Computed properties of ScCrO3 (Pm-3m)

ScCrO3 was built from LaCrO3 (Pm-3m) by replacing La by Sc.

Structure relaxed by PBEsol in the program GPAW. Also run on that structure: SCAN (VASP). Relaxed separately: the machine-learned potential MACE-MPA-0 and optB88-vdW (VASP).

Computing times, on virtual CPUs of a shared server
Method | k-points | One run
PBEsol (GPAW) | 9×9×9 | 3.3 min on 2 CPUs
optB88-vdW (VASP) | 9×9×9 | not given
SCAN (VASP) | 9×9×9 | not given
HSE06 (VASP) | 5×5×5 | not given
MACE-MPA-0 | n/a | under 1 s on 1 CPU
One run is the wall time to compute the 5-atom cell from scratch, at fixed geometry with those k-points, plus any analysis of its bands, orbitals and charges, which differs between methods.

A machine-learned potential finds that this structure, once disturbed, distorts and gains at least 618 meV per atom. The density of states is a broadened average over interpolated bands, and can be 20% or more from the value at the Fermi level itself. PBEsol often misses the gap of magnetic compounds like this one. Bulk ScCrO3 was computed with parallel spins. At its relaxed geometry under PBEsol, the lower of two antiparallel starts ends about 225 meV per magnetic atom lower, so the moment, gap and stability given are not the ground state's.

Formation energy (eV/atom): optB88-vdW gives −2.456
Spin moment per atom (μB): PBEsol gives 0.57, SCAN gives 0.60, optB88-vdW gives 0.60
Volume per atom (Å³): PBEsol gives 10.22, MACE-MPA-0 gives 10.99, optB88-vdW gives 10.58
Bulk modulus (GPa): MACE-MPA-0 gives 205
Density of states at E_F (states/eV per atom): PBEsol gives 0.38, SCAN gives 0.09, optB88-vdW gives 0.29
Shear modulus (GPa): MACE-MPA-0 gives 96

It has no band gap in PBEsol, and the states at the Fermi level are mainly Cr d and Sc d. All-electron LDA (VWN) in the program FLEUR disagrees on the density of states at E_F, giving 0.57 states/eV per atom.

A sample of this composition has been made, with a cell that fits Pnma (Ding et al., 2018).

At 0 K, PBEsol in the program VASP finds it unstable in this magnetic order.

The crystal is cubic (Pm-3m). Its primitive cell in fractional coordinates:
a, b, c = 3.711, 3.711, 3.711 Å; α, β, γ = 90°, 90°, 90°
O 0.5 0 0
O 0 0.5 0
O 0 0 0.5
Cr 0 0 0
Sc 0.5 0.5 0.5